Relaxed structures: YBi

In YBi, every Bi atom was replaced by P, As or Sb. Each began in the structure of YBi, and the atoms and the lattice relaxed within its symmetry.

YBi (Fm-3m), relaxed in r2SCAN (VASP):
{"group": "Fm-3m", "cell": {"a": 6.322}, "sites": [["Bi", "4a", 0, 0, 0], ["Y", "4b", 0, 0, 0.5]]}

YBi (Fm-3m), relaxed in TPSS (VASP):
{"group": "Fm-3m", "cell": {"a": 6.307}, "sites": [["Bi", "4a", 0, 0, 0], ["Y", "4b", 0, 0, 0.5]]}

YP (Fm-3m), relaxed in TPSS (VASP):
{"group": "Fm-3m", "cell": {"a": 5.671}, "sites": [["P", "4a", 0, 0, 0], ["Y", "4b", 0, 0, 0.5]]}

YSb (Fm-3m), relaxed in TPSS (VASP):
{"group": "Fm-3m", "cell": {"a": 6.193}, "sites": [["Sb", "4a", 0, 0, 0], ["Y", "4b", 0, 0, 0.5]]}

YSb (Fm-3m), held on the lattice of YBi, relaxed in r2SCAN (VASP):
{"group": "Fm-3m", "cell": {"a": 6.322}, "sites": [["Sb", "4a", 0, 0, 0], ["Y", "4b", 0, 0, 0.5]]}

YSb (Fm-3m), held on the lattice of YBi, relaxed in LDA (GPAW):
{"group": "Fm-3m", "cell": {"a": 6.172}, "sites": [["Sb", "4a", 0, 0, 0], ["Y", "4b", 0, 0, 0.5]]}

YSb (Fm-3m), held on the lattice of YBi, relaxed in TPSS (VASP):
{"group": "Fm-3m", "cell": {"a": 6.307}, "sites": [["Sb", "4a", 0, 0, 0], ["Y", "4b", 0, 0, 0.5]]}
